Crystal record: VAgZn2 (P4/mmm)

VAgZn2 was modelled from VAgAl2 (P4/mmm) by replacing Al by Zn.

Our DFT code relaxed the cell in r2SCAN, with our DFT code's soft PAW datasets, plane waves to 500 eV, Gaussian smearing of 0.1 eV. A copy was also relaxed with the hybrid HSE06 (our DFT code).

Computing times, on virtual CPUs of a shared AMD EPYC server
Method | k-points | One run
r2SCAN (our DFT code) | 13×13×5 | 26 s on 1 CPU
r2SCAN+D3(BJ)-ATM (our DFT code) | 13×13×5 | 16 s on 1 CPU
rMS-RPBEl (VASP) | 13×13×5 | not given
HSE06 (our DFT code) | 11×11×4 | 46 s on 2 CPUs
HISS+SOC (our DFT code) | 11×11×4 | 2.4 min on 8 CPUs
PBEsol+DMFT (w2dynamics) | 22×22×8 | not given
One run is the wall time to compute the 4-atom cell from scratch, at fixed geometry with those k-points, plus any analysis of its bands, orbitals and charges, which differs between methods. DMFT's k-points and times are for primitive cells, which can have fewer atoms, and one run covers its bands and all the iterations of its loop.

Bulk VAgZn2 was computed without spin, since parallel spins gain little or nothing in it. At its relaxed geometry under PBEsol, an antiparallel start keeps its moments and ends about 10 meV per magnetic atom lower, which may be the k-mesh's error, so whether it is magnetic is left open. The plasma energy is the unscreened one, from the bands' slopes on the Fermi surface, which was sampled on a fine grid of its own, and not on the k-mesh. It is not the plasmon's energy, which is shifted by transitions between bands. Among metals that have been measured, Drude fits to optical data mostly come within 10% of such values for simple and noble metals. They are up to about 40% lower for transition metals and their compounds, and lower still for strongly correlated ones. The mean over directions is a root mean square. The resistivity is only the part that phonons cause in a perfect, ordered crystal, by the Boltzmann equation with harmonic phonons and no thermal expansion. In tests, half of 74 compounds measured 1.1 to 2 times r2SCAN's value, or 1.2 to 2.1 times PBEsol's, in part from their defects. A quarter measured more, carbides often several times as much, and a few about a third less than was computed. The mean over directions is the inverse of the mean conductivity, and is near a polycrystal's value. HSE06 tends to make a metal's bands too wide and its moments too large, so a GGA is often nearer to measurement.

The crystal is tetragonal (P4/mmm). Its primitive cell in extended XYZ format, in Å:
4
Lattice="2.7252 0 0 0 2.7252 0 0 0 7.7926" pbc="T T T"
Zn 1.363 1.363 1.868
Zn 1.363 1.363 5.925
V 0 0 0
Ag 0 0 3.896

At 0 K, r2SCAN finds no imaginary vibration in a supercell of 200 atoms.

Property | Method and value
Formation energy (eV/atom) | r2SCAN gives −0.012, HSE06 gives −0.007
Volume per atom (Å³) | r2SCAN gives 14.47, HSE06 gives 14.77
Resistivity from phonons at 300 K (mean over directions), in μΩ cm | r2SCAN gives 19.9
Drude plasma energy (mean over directions), in eV | r2SCAN gives 4.71

It has no band gap in r2SCAN, and the states at the Fermi level are mainly V d. It has none in HSE06 or HISS+SOC either. Dynamical mean-field theory (PBEsol+DMFT in w2dynamics; U = 4.9 eV and J = 0.64 eV on V d) describes the paramagnet at 600 K. Such results depend on U and J. The paramagnet is a Fermi liquid. It has a mass enhancement of 1.6 and unscreened d moments of up to 0.7 μB.